Relaxed structures: SrSnO3

In SrSnO3, every Sr atom was replaced by Cd or Pb. Each began in the structure of SrSnO3, and the atoms and the lattice relaxed within its symmetry.

SrSnO3 (Cmcm), relaxed in AM05 (VASP):
{"group": "Cmcm", "cell": {"a": 3.194, "b": 10.786, "c": 7.719}, "sites": [["O", "4c", 0, 0.0683, 0.25], ["O", "8f", 0, 0.3741, 0.0492], ["Sn", "4a", 0, 0, 0], ["Sr", "4c", 0, 0.2563, 0.75]]}

SrSnO3 (Cmcm), relaxed in N12 (VASP):
{"group": "Cmcm", "cell": {"a": 3.183, "b": 10.74, "c": 7.667}, "sites": [["O", "4c", 0, 0.0683, 0.25], ["O", "8f", 0, 0.3746, 0.0492], ["Sn", "4a", 0, 0, 0], ["Sr", "4c", 0, 0.2564, 0.75]]}

SrSnO3 (Cmcm), relaxed in r2SCAN+rVV10 (our DFT code):
{"group": "Cmcm", "cell": {"a": 3.178, "b": 10.725, "c": 7.688}, "sites": [["O", "4c", 0, 0.0662, 0.25], ["O", "8f", 0, 0.3742, 0.049], ["Sn", "4a", 0, 0, 0], ["Sr", "4c", 0, 0.2557, 0.75]]}

SrSnO3 (Cmcm), relaxed in HISS (our DFT code):
{"group": "Cmcm", "cell": {"a": 3.16, "b": 10.731, "c": 7.638}, "sites": [["O", "4c", 0, 0.0651, 0.25], ["O", "8f", 0, 0.3762, 0.0487], ["Sn", "4a", 0, 0, 0], ["Sr", "4c", 0, 0.2567, 0.75]]}

CdSnO3 (Cmcm), unstable to distortion according to a learned potential, relaxed in PBEsol (our DFT code):
{"group": "Cmcm", "cell": {"a": 3.1, "b": 10.28, "c": 7.548}, "sites": [["Cd", "4c", 0, 0.2572, 0.75], ["O", "4c", 0, 0.0824, 0.25], ["O", "8f", 0, 0.3693, 0.0584], ["Sn", "4a", 0, 0, 0]]}

CdSnO3 (Cmcm), unstable to distortion according to a learned potential, relaxed in r2SCAN (our DFT code):
{"group": "Cmcm", "cell": {"a": 3.097, "b": 10.291, "c": 7.547}, "sites": [["Cd", "4c", 0, 0.2572, 0.75], ["O", "4c", 0, 0.0809, 0.25], ["O", "8f", 0, 0.3703, 0.0584], ["Sn", "4a", 0, 0, 0]]}

CdSnO3 (Cmcm), unstable to distortion according to a learned potential, relaxed in AM05 (VASP):
{"group": "Cmcm", "cell": {"a": 3.105, "b": 10.327, "c": 7.575}, "sites": [["Cd", "4c", 0, 0.2575, 0.75], ["O", "4c", 0, 0.0817, 0.25], ["O", "8f", 0, 0.3698, 0.0582], ["Sn", "4a", 0, 0, 0]]}

CdSnO3 (Cmcm), unstable to distortion according to a learned potential, relaxed in N12 (VASP):
{"group": "Cmcm", "cell": {"a": 3.094, "b": 10.3, "c": 7.529}, "sites": [["Cd", "4c", 0, 0.2576, 0.75], ["O", "4c", 0, 0.0813, 0.25], ["O", "8f", 0, 0.3708, 0.0582], ["Sn", "4a", 0, 0, 0]]}

CdSnO3 (Cmcm), unstable to distortion according to a learned potential, relaxed in r2SCAN+rVV10 (our DFT code):
{"group": "Cmcm", "cell": {"a": 3.089, "b": 10.241, "c": 7.522}, "sites": [["Cd", "4c", 0, 0.2566, 0.75], ["O", "4c", 0, 0.0808, 0.25], ["O", "8f", 0, 0.3696, 0.0585], ["Sn", "4a", 0, 0, 0]]}

CdSnO3 (Cmcm), unstable to distortion according to a learned potential, relaxed in HISS (our DFT code):
{"group": "Cmcm", "cell": {"a": 3.071, "b": 10.237, "c": 7.485}, "sites": [["Cd", "4c", 0, 0.2577, 0.75], ["O", "4c", 0, 0.0807, 0.25], ["O", "8f", 0, 0.3721, 0.0592], ["Sn", "4a", 0, 0, 0]]}

PbSnO3 (Cmcm), relaxed in HSE06 (our DFT code):
{"group": "Cmcm", "cell": {"a": 3.2, "b": 11.215, "c": 7.912}, "sites": [["O", "4c", 0, 0.062, 0.25], ["O", "8f", 0, 0.3823, 0.0321], ["Pb", "4c", 0, 0.2802, 0.75], ["Sn", "4a", 0, 0, 0]]}

PbSnO3 (Cmcm), relaxed in N12 (VASP):
{"group": "Cmcm", "cell": {"a": 3.204, "b": 11.097, "c": 7.859}, "sites": [["O", "4c", 0, 0.0639, 0.25], ["O", "8f", 0, 0.3807, 0.0354], ["Pb", "4c", 0, 0.2742, 0.75], ["Sn", "4a", 0, 0, 0]]}

PbSnO3 (Cmcm), relaxed in HISS (our DFT code):
{"group": "Cmcm", "cell": {"a": 3.18, "b": 11.141, "c": 7.85}, "sites": [["O", "4c", 0, 0.0615, 0.25], ["O", "8f", 0, 0.3827, 0.0317], ["Pb", "4c", 0, 0.2796, 0.75], ["Sn", "4a", 0, 0, 0]]}

CdSnO3 (Cmcm), held on the lattice of SrSnO3, relaxed in HSE06 (our DFT code):
{"group": "Cmcm", "cell": {"a": 3.181, "b": 10.784, "c": 7.686}, "sites": [["Cd", "4c", 0, 0.2675, 0.75], ["O", "4c", 0, 0.0806, 0.25], ["O", "8f", 0, 0.3768, 0.0547], ["Sn", "4a", 0, 0, 0]]}

CdSnO3 (Cmcm), held on the lattice of SrSnO3, relaxed in PBEsol (our DFT code):
{"group": "Cmcm", "cell": {"a": 3.188, "b": 10.73, "c": 7.693}, "sites": [["Cd", "4c", 0, 0.265, 0.75], ["O", "4c", 0, 0.0823, 0.25], ["O", "8f", 0, 0.3743, 0.0552], ["Sn", "4a", 0, 0, 0]]}

CdSnO3 (Cmcm), held on the lattice of SrSnO3, relaxed in r2SCAN (our DFT code):
{"group": "Cmcm", "cell": {"a": 3.187, "b": 10.778, "c": 7.706}, "sites": [["Cd", "4c", 0, 0.2653, 0.75], ["O", "4c", 0, 0.0807, 0.25], ["O", "8f", 0, 0.3755, 0.0551], ["Sn", "4a", 0, 0, 0]]}

CdSnO3 (Cmcm), held on the lattice of SrSnO3, relaxed in N12 (VASP):
{"group": "Cmcm", "cell": {"a": 3.183, "b": 10.74, "c": 7.667}, "sites": [["Cd", "4c", 0, 0.2659, 0.75], ["O", "4c", 0, 0.0808, 0.25], ["O", "8f", 0, 0.3757, 0.0545], ["Sn", "4a", 0, 0, 0]]}

CdSnO3 (Cmcm), held on the lattice of SrSnO3, relaxed in r2SCAN+rVV10 (our DFT code):
{"group": "Cmcm", "cell": {"a": 3.178, "b": 10.724, "c": 7.689}, "sites": [["Cd", "4c", 0, 0.2637, 0.75], ["O", "4c", 0, 0.0809, 0.25], ["O", "8f", 0, 0.3748, 0.0558], ["Sn", "4a", 0, 0, 0]]}

CdSnO3 (Cmcm), held on the lattice of SrSnO3, relaxed in HISS (our DFT code):
{"group": "Cmcm", "cell": {"a": 3.16, "b": 10.732, "c": 7.638}, "sites": [["Cd", "4c", 0, 0.2666, 0.75], ["O", "4c", 0, 0.0805, 0.25], ["O", "8f", 0, 0.3776, 0.0555], ["Sn", "4a", 0, 0, 0]]}
